Relaxed structures: SnHgS2

Films of SnHgS2 with (11-20) faces were cut to different thicknesses. Each has the bulk's composition, and bare surfaces. Indices refer to the conventional cell of the ordered crystal (P-3m1). The in-plane lattice was held at the bulk's, and all atoms relaxed.

SnHgS2 (P-3m1), relaxed in HSE06 (our DFT code) (doubtful: it relaxed to a cell whose proportions differ from the given one's by over 8%):
{"group": "P-3m1", "cell": {"a": 3.657, "c": 9.982}, "sites": [["Hg", "1a", 0, 0, 0], ["S", "2d", "1/3", "2/3", 0.3544], ["Sn", "1b", 0, 0, 0.5]]}

SnHgS2 (P-3m1), relaxed in rev-vdW-DF2 (CP2K):
{"group": "P-3m1", "cell": {"a": 3.715, "c": 8.859}, "sites": [["Hg", "1a", 0, 0, 0], ["S", "2d", "1/3", "2/3", 0.3299], ["Sn", "1b", 0, 0, 0.5]]}

The (11-20) surface of SnHgS2 (P-3m1), 3.6 Å film, relaxed in r2SCAN (our DFT code):
8
Lattice="9.2252 0 0 0 6.3349 0 0 0 14.8126" pbc="T T F"
S 5.908 1.584 6.13
S 3.317 4.751 6.13
Hg 0 3.167 7.019
Sn 4.613 0 7.405
Sn 4.613 3.167 7.407
Hg 0 0 7.793
S 3.317 1.583 8.683
S 5.908 4.752 8.683

The (11-20) surface of SnHgS2 (P-3m1), 3.6 Å film, relaxed in PBEsol (our DFT code):
8
Lattice="8.8357 0 0 0 6.2793 0 0 0 14.8126" pbc="T T F"
S 5.744 1.574 6.141
S 3.092 4.705 6.141
Hg 0 3.14 7.227
Sn 4.418 0 7.4
Sn 4.418 3.14 7.412
Hg 0 0 7.586
S 3.092 1.565 8.671
S 5.744 4.714 8.671

The (11-20) surface of SnHgS2 (P-3m1), 3.6 Å film, relaxed in HSE06 (our DFT code):
8
Lattice="9.9845 0 0 0 6.3334 0 0 0 14.8126" pbc="T T F"
S 6.272 1.583 6.13
S 3.712 4.75 6.13
Hg 0 3.167 6.69
Sn 4.992 0 7.407
Sn 4.992 3.167 7.406
Hg 0 0 8.122
S 3.712 1.583 8.683
S 6.272 4.75 8.683

The (11-20) surface of SnHgS2 (P-3m1), 3.6 Å film, relaxed in rev-vdW-DF2 (CP2K):
8
Lattice="8.8621 0 0 0 6.4344 0 0 0 14.8126" pbc="T T F"
S 5.73 1.611 6.099
S 3.133 4.824 6.099
Hg 0 3.217 7.076
Sn 4.431 0 7.403
Sn 4.431 3.217 7.41
Hg 0 0 7.737
S 3.133 1.606 8.714
S 5.73 4.828 8.714

The (11-20) surface of SnHgS2 (P-3m1), 5.4 Å film, relaxed in r2SCAN (our DFT code):
12
Lattice="9.2252 0 0 0 6.3349 0 0 0 16.6253" pbc="T T F"
S 5.863 1.229 6.31
S 3.363 5.106 6.31
Hg 0 3.167 6.703
Sn 4.613 3.167 6.714
Hg 0 0 8.313
Sn 4.613 0 8.313
S 3.012 1.992 8.313
S 6.213 4.343 8.313
Hg 0 3.167 9.922
Sn 4.613 3.167 9.912
S 5.863 1.229 10.315
S 3.363 5.106 10.315

The (11-20) surface of SnHgS2 (P-3m1), 5.4 Å film, relaxed in PBEsol (our DFT code):
12
Lattice="8.8357 0 0 0 6.2793 0 0 0 16.6253" pbc="T T F"
S 5.67 1.203 6.31
S 3.166 5.077 6.31
Sn 4.418 3.14 6.724
Hg 0 3.14 6.752
Hg 0 0 8.313
Sn 4.418 0 8.313
S 2.801 1.971 8.313
S 6.035 4.308 8.313
Hg 0 3.14 9.874
Sn 4.418 3.14 9.902
S 5.67 1.203 10.315
S 3.166 5.077 10.315

The (11-20) surface of SnHgS2 (P-3m1), 5.4 Å film, relaxed in HSE06 (our DFT code):
12
Lattice="9.9845 0 0 0 6.3334 0 0 0 16.6253" pbc="T T F"
S 6.218 1.226 6.313
S 3.766 5.108 6.313
Hg 0 3.167 6.593
Sn 4.992 3.167 6.726
Hg 0 0 8.313
Sn 4.992 0 8.313
S 3.398 1.996 8.313
S 6.586 4.337 8.313
Sn 4.992 3.167 9.9
Hg 0 3.167 10.032
S 6.218 1.226 10.312
S 3.766 5.108 10.312

The (11-20) surface of SnHgS2 (P-3m1), 5.4 Å film, relaxed in rev-vdW-DF2 (CP2K):
12
Lattice="8.8621 0 0 0 6.4344 0 0 0 16.6253" pbc="T T F"
S 5.69 1.241 6.251
S 3.172 5.193 6.251
Hg 0 3.217 6.56
Sn 4.431 3.217 6.668
Hg 0 0 8.313
Sn 4.431 0 8.313
S 2.809 2.032 8.313
S 6.053 4.402 8.313
Sn 4.431 3.217 9.957
Hg 0 3.217 10.065
S 5.69 1.241 10.374
S 3.172 5.193 10.374

The (11-20) surface of SnHgS2 (P-3m1), 7.3 Å film, relaxed in r2SCAN (our DFT code):
16
Lattice="9.2252 0 0 0 6.3349 0 0 0 18.4379" pbc="T T F"
S 5.922 1.584 5.658
S 3.303 4.751 5.658
Sn 4.613 0 6.911
Sn 4.613 3.167 6.909
Hg 0 0 6.988
S 3.177 1.585 8.056
S 6.048 4.75 8.056
Hg 0 3.167 8.156
Hg 0 0 10.282
S 6.048 1.583 10.382
S 3.177 4.752 10.382
Sn 4.613 0 11.528
Hg 0 3.167 11.45
Sn 4.613 3.167 11.527
S 3.303 1.584 12.78
S 5.922 4.751 12.78

The (11-20) surface of SnHgS2 (P-3m1), 7.3 Å film, relaxed in PBEsol (our DFT code):
16
Lattice="8.8357 0 0 0 6.2793 0 0 0 18.4379" pbc="T T F"
S 5.741 1.562 5.879
S 3.095 4.717 5.879
Sn 4.418 3.14 7.127
Sn 4.418 0 7.152
Hg 0 0 7.433
Hg 0 3.14 7.828
S 2.903 1.579 8.229
S 5.932 4.7 8.229
S 5.932 1.561 10.209
S 2.903 4.719 10.209
Hg 0 0 10.61
Hg 0 3.14 11.004
Sn 4.418 0 11.31
Sn 4.418 3.14 11.286
S 3.095 1.577 12.559
S 5.741 4.702 12.559

The (11-20) surface of SnHgS2 (P-3m1), 7.3 Å film, relaxed in rev-vdW-DF2 (CP2K):
16
Lattice="8.8621 0 0 0 6.4344 0 0 0 18.4379" pbc="T T F"
S 5.753 1.601 5.761
S 3.109 4.833 5.761
Sn 4.431 3.217 7.021
Hg 0 0 7.142
Sn 4.431 0 7.051
Hg 0 3.217 7.859
S 2.934 1.62 8.169
S 5.928 4.814 8.169
S 5.928 1.597 10.269
S 2.934 4.838 10.269
Hg 0 0 10.579
Hg 0 3.217 11.296
Sn 4.431 0 11.417
Sn 4.431 3.217 11.387
S 3.109 1.616 12.677
S 5.753 4.818 12.677

The (11-20) surface of SnHgS2 (P-3m1), 9.1 Å film, relaxed in r2SCAN (our DFT code):
20
Lattice="9.2252 0 0 0 6.3349 0 0 0 20.2505" pbc="T T F"
S 5.865 1.241 6.236
S 3.361 5.094 6.236
Sn 4.613 3.167 6.756
Hg 0 3.167 6.941
Sn 4.613 0 8.143
S 3.061 2.034 8.332
S 6.164 4.301 8.332
Hg 0 0 8.417
S 6.031 1.086 10.125
Hg 0 3.167 10.125
Sn 4.613 3.167 10.125
S 3.194 5.249 10.125
Hg 0 0 11.833
S 3.061 2.034 11.918
S 6.164 4.301 11.918
Sn 4.613 0 12.107
Hg 0 3.167 13.309
Sn 4.613 3.167 13.494
S 5.865 1.241 14.015
S 3.361 5.094 14.015

The (11-20) surface of SnHgS2 (P-3m1), 9.1 Å film, relaxed in PBEsol (our DFT code):
20
Lattice="8.8357 0 0 0 6.2793 0 0 0 20.2505" pbc="T T F"
S 5.672 1.218 6.241
S 3.163 5.061 6.241
Sn 4.418 3.14 6.775
Hg 0 3.14 7.1
Sn 4.418 0 8.159
S 2.848 2.011 8.339
S 5.987 4.268 8.339
Hg 0 0 8.5
S 5.86 1.065 10.125
Hg 0 3.14 10.125
Sn 4.418 3.14 10.125
S 2.976 5.214 10.125
Hg 0 0 11.751
S 2.848 2.011 11.911
S 5.987 4.268 11.911
Sn 4.418 0 12.091
Hg 0 3.14 13.151
Sn 4.418 3.14 13.476
S 5.672 1.218 14.01
S 3.163 5.061 14.01

The (11-20) surface of SnHgS2 (P-3m1), 9.1 Å film, relaxed in HSE06 (our DFT code):
20
Lattice="9.9845 0 0 0 6.3334 0 0 0 20.2505" pbc="T T F"
S 6.22 1.24 6.242
S 3.764 5.093 6.242
Hg 0 3.167 6.684
Sn 4.992 3.167 6.777
Sn 4.992 0 8.145
Hg 0 0 8.303
S 3.451 2.034 8.343
S 6.534 4.299 8.343
S 6.385 1.091 10.125
Hg 0 3.167 10.125
Sn 4.992 3.167 10.125
S 3.599 5.243 10.125
Hg 0 0 11.947
S 3.451 2.034 11.907
S 6.534 4.299 11.907
Sn 4.992 0 12.106
Sn 4.992 3.167 13.473
Hg 0 3.167 13.566
S 6.22 1.24 14.009
S 3.764 5.093 14.009

The (11-20) surface of SnHgS2 (P-3m1), 9.1 Å film, relaxed in rev-vdW-DF2 (CP2K):
20
Lattice="8.8621 0 0 0 6.4344 0 0 0 20.2505" pbc="T T F"
S 5.694 1.257 6.146
S 3.168 5.177 6.146
Sn 4.431 3.217 6.682
Hg 0 3.217 6.831
Sn 4.431 0 8.114
S 2.854 2.067 8.293
S 6.008 4.368 8.293
Hg 0 0 8.402
S 5.893 1.096 10.125
Hg 0 3.217 10.125
Sn 4.431 3.217 10.125
S 2.97 5.338 10.125
Hg 0 0 11.848
S 2.854 2.067 11.958
S 6.008 4.368 11.958
Sn 4.431 0 12.137
Hg 0 3.217 13.419
Sn 4.431 3.217 13.569
S 5.694 1.257 14.105
S 3.168 5.177 14.105
